Ta4Fe4Bi3Sb (P-43m)

This crystal was derived from NbFeSb (F-43m) by replacing Nb by Ta, then replacing 75% of the Sb by Bi in an ordered pattern.

The geometry is from r2SCAN (VASP, 450 eV cutoff) under symmetry constraints. Single-point runs followed with LDA (GPAW). Values from PBEsol (VASP) and the machine-learned potential MACE-MPA-0 follow a separate relaxation.

Computing times, on virtual CPUs of a shared Intel Xeon server
Method | k-points | One run
r2SCAN (VASP) | 5×5×5 | not given
PBEsol (VASP) | 5×5×5 | not given
LDA (GPAW) | 5×5×5 | 4.7 min on 2 CPUs
rSCAN (VASP) | 5×5×5 | not given
MACE-MPA-0 | n/a | under 1 s on 1 CPU
One run is the wall time to compute the 12-atom cell from scratch, at fixed geometry with those k-points, plus any analysis of its bands, orbitals and charges, which differs between methods.

The properties listed below are for a state with no moment on Fe. Spin-orbit coupling is left out of the properties listed below, though the crystal holds Bi.

The crystal is cubic, P-43m (No. 215), with a = 6.009 Å. Its sites are Fe 4e (0.247, 0.247, 0.753); Ta 3d (0, 0, 1/2), 1b (1/2, 1/2, 1/2); Bi 3c (0, 1/2, 1/2); Sb 1a (0, 0, 0).

At 0 K, MACE-MPA-0 finds no imaginary vibration at the zone centre. In r2SCAN it is unstable against its elements.

Property | r2SCAN | PBEsol | MACE-MPA-0 | LDA
Band gap (eV) | 1.12 | 0.88 | n/a | 0.84
Formation energy (eV/atom) | 0.147 | −0.042 | 0.164 | n/a
Volume per atom (Å³) | 18.08 | 17.79 | 17.67 | n/a
Bulk modulus (GPa) | n/a | n/a | 190 | n/a
Harmonic-mean electron mass (m_e) | 0.384 | 0.366 | n/a | n/a
Harmonic-mean hole mass (m_e) | 0.93 | 0.92 | n/a | n/a

In r2SCAN the gap is indirect; the valence edge is mainly Fe d; the conduction edge is mainly Ta d.